Cubic Mn3Ni from first principles

This crystal was derived from Fe3Pt (Pm-3m) by replacing Pt by Ni, then replacing Fe by Mn.

How was it computed?
Structure relaxed by PBEsol in the program VASP. Relaxed separately: the machine-learned potential PET-OMat-S and r2SCAN (VASP).

Computing times, on virtual CPUs of a shared server
Method | k-points | One run
PBEsol (VASP) | 10×10×10 | 36 s on 1 CPU
r2SCAN (VASP) | 10×10×10 | 3.1 min on 1 CPU
PET-OMat-S | n/a | under 1 s on 1 CPU
One run is the wall time to compute the 4-atom cell from scratch, at fixed geometry with those k-points, plus any analysis of its bands, orbitals and charges, which differs between methods.

The density of states is a broadened average over interpolated bands, and can be 20% or more from the value at the Fermi level itself. The properties listed below are for a state without spin. A further run found that under PBEsol a magnetic state lies lower, so the missing moment comes from the set-up and isn't that functional's prediction. The formation energy's elemental references include antiferromagnetic fcc Mn. The Fermi velocity is from interpolated bands, which at times puts it 10 to 20% too low.

What does the calculation predict?
Property | PBEsol | PET-OMat-S | r2SCAN
Formation energy (eV/atom) | −0.011 | −0.055 | 0.396
Volume per atom (Å³) | 10.25 | 11.29 | 10.33
Bulk modulus (GPa) | 297 | 160 | n/a
Density of states at E_F (states/eV per atom) | 1.35 | n/a | 1.23
Shear modulus (GPa) | 158 | 91 | n/a
Debye temperature from elasticity (K) | 637 | 490 | n/a
Highest phonon at Γ (cm⁻¹) | 268 | 257 | n/a
Mean Fermi velocity (10⁵ m/s) | 2.7 | n/a | 2.9

It has no band gap in PBEsol, and the states at the Fermi level are mainly Mn d.

What is known of its stability?
At 0 K, PBEsol finds no imaginary vibration at the zone centre.

Where are the atoms?
data_Mn3Ni
_symmetry_space_group_name_H-M 'Pm-3m'
_symmetry_Int_Tables_number 221
_cell_length_a 3.449
_cell_length_b 3.449
_cell_length_c 3.449
_cell_angle_alpha 90
_cell_angle_beta 90
_cell_angle_gamma 90
loop_
_atom_site_label
_atom_site_fract_x
_atom_site_fract_y
_atom_site_fract_z
Mn1 0 0.5 0.5
Ni1 0 0 0